Relaxed structures: SnCuO2

Sheets with different numbers of (001) layers were taken from layered SnCuO2, stacked as in the bulk. Each sheet stands free in vacuum, and its atoms and in-plane lattice relaxed.

SnCuO2 (P4mm), relaxed in PBE+D3(BJ):
{"group": "P4mm", "cell": {"a": 3.831, "c": 4.229}, "sites": [["Cu", "1a", 0, 0, 0.133], ["O", "2c", 0, 0.5, 0.0501], ["Sn", "1b", 0.5, 0.5, 0.7667]]}

A sheet of SnCuO2 (P4mm), 4 layers, relaxed in PBE+D3(BJ):
16
Lattice="3.8226 0 0 0 3.8226 0 0 0 26.9223" pbc="T T F"
Cu 0 0 6.226
O 1.911 0 6.567
O 0 1.911 6.567
Sn 1.911 1.911 7.766
Cu 0 0 10.527
O 1.911 0 10.883
O 0 1.911 10.883
Sn 1.911 1.911 12.084
Cu 0 0 14.824
O 1.911 0 15.182
O 0 1.911 15.182
Sn 1.911 1.911 16.382
Cu 0 0 19.154
O 1.911 0 19.527
O 0 1.911 19.527
Sn 1.911 1.911 20.717
